Relaxed structures: Pb6SSe5

In Pb6SSe5, every Pb atom was replaced by Ge, Cd or Sn. Each began in the structure of Pb6SSe5, and the atoms and the lattice relaxed within its symmetry.

Cd6SSe5 (P2/m), relaxed in PBE (VASP):
{"group": "P2/m", "cell": {"a": 7.0, "b": 4.03, "c": 9.902, "beta": 90.08}, "sites": [["Cd", "1a", 0, 0, 0], ["Cd", "1e", 0.5, 0.5, 0], ["Cd", "2m", 0.3253, 0, 0.3366], ["Cd", "2n", 0.1596, 0.5, 0.6604], ["S", "1c", 0, 0, 0.5], ["Se", "1h", 0.5, 0.5, 0.5], ["Se", "2m", 0.3265, 0, 0.8353], ["Se", "2n", 0.1679, 0.5, 0.1726]]}

Sn6SSe5 (P2/m), held on the lattice of Pb6SSe5, relaxed in PBE (VASP):
{"group": "P2/m", "cell": {"a": 7.575, "b": 4.37, "c": 10.71, "beta": 90.06}, "sites": [["S", "1c", 0, 0, 0.5], ["Se", "1h", 0.5, 0.5, 0.5], ["Se", "2m", 0.3331, 0, 0.8296], ["Se", "2n", 0.1665, 0.5, 0.1671], ["Sn", "1a", 0, 0, 0], ["Sn", "1e", 0.5, 0.5, 0], ["Sn", "2m", 0.3283, 0, 0.336], ["Sn", "2n", 0.1617, 0.5, 0.6606]]}
